Relaxed structures: Na2PtSe2

In Na2PtSe2, a fraction x of the Pt atoms was replaced by Pd. Every composition used one cell of 10 atoms with 2 of these sites, and the atoms and the lattice relaxed.

Na4PdPtSe4 (Cm), relaxed in PBEsol:
{"group": "Cm", "cell": {"a": 10.699, "b": 3.698, "c": 11.242, "beta": 90.36}, "sites": [["Na", "2a", 0.0653, 0, 0.0013], ["Na", "2a", 0.1693, 0.5, 0.7288], ["Na", "2a", 0.3274, 0, 0.2284], ["Na", "2a", 0.4367, 0.5, 0.5012], ["Pd", "2a", 0.3627, 0, 0.8831], ["Pt", "2a", 0.1376, 0.5, 0.3844], ["Se", "2a", 0.0542, 0, 0.2624], ["Se", "2a", 0.2204, 0, 0.5066], ["Se", "2a", 0.2804, 0.5, 0.0051], ["Se", "2a", 0.446, 0.5, 0.7622]]}
